ZrTiGeSi3 (C2)

ZrTiGeSi3 was modelled from HfTiGeSi3 (C2; itself made from TiSi2 by substitution) by replacing Hf by Zr.

VASP relaxed the cell in PBE, with PBE PAW potentials (Si, Ti_sv, Ge_d, Zr_sv), a 500 eV cutoff, Gaussian smearing of 0.1 eV. A copy was also relaxed with the machine-learned potential PET-MAD-S 1.6.

Computing times, on virtual CPUs of a shared server
Method | k-points | One run
PBE (VASP) | 10×10×9 | 4.5 min on 2 CPUs
PET-MAD-S 1.6 | n/a | under 1 s on 1 CPU
One run is the wall time to compute the 6-atom cell from scratch, at fixed geometry with those k-points, plus any analysis of its bands, orbitals and charges, which differs between methods.

The density of states is a broadened average over interpolated bands, and can be 20% or more from the value at the Fermi level itself.

Property | PBE | PET-MAD-S 1.6
Formation energy (eV/atom) | −0.494 | −0.466
Volume per atom (Å³) | 15.95 | 15.78
Bulk modulus (GPa) | n/a | 114
Density of states at E_F (states/eV per atom) | 0.36 | n/a

It has no band gap in PBE, and the states at the Fermi level are mainly Ti d and Zr d.

At 0 K, PET-MAD-S 1.6 finds no imaginary vibration in a supercell of 48 atoms.

data_ZrTiGeSi3
_symmetry_space_group_name_H-M 'C2'
_symmetry_Int_Tables_number 5
_cell_length_a 5.018
_cell_length_b 8.597
_cell_length_c 5.095
_cell_angle_alpha 90
_cell_angle_beta 119.47
_cell_angle_gamma 90
loop_
_atom_site_label
_atom_site_fract_x
_atom_site_fract_y
_atom_site_fract_z
Si1 0 0.8401 0
Si2 0 0.1626 0
Si3 0 0.9074 0.5
Ti1 0 0.2504 0.5
Ge1 0 0.5909 0.5
Zr1 0 0.4986 0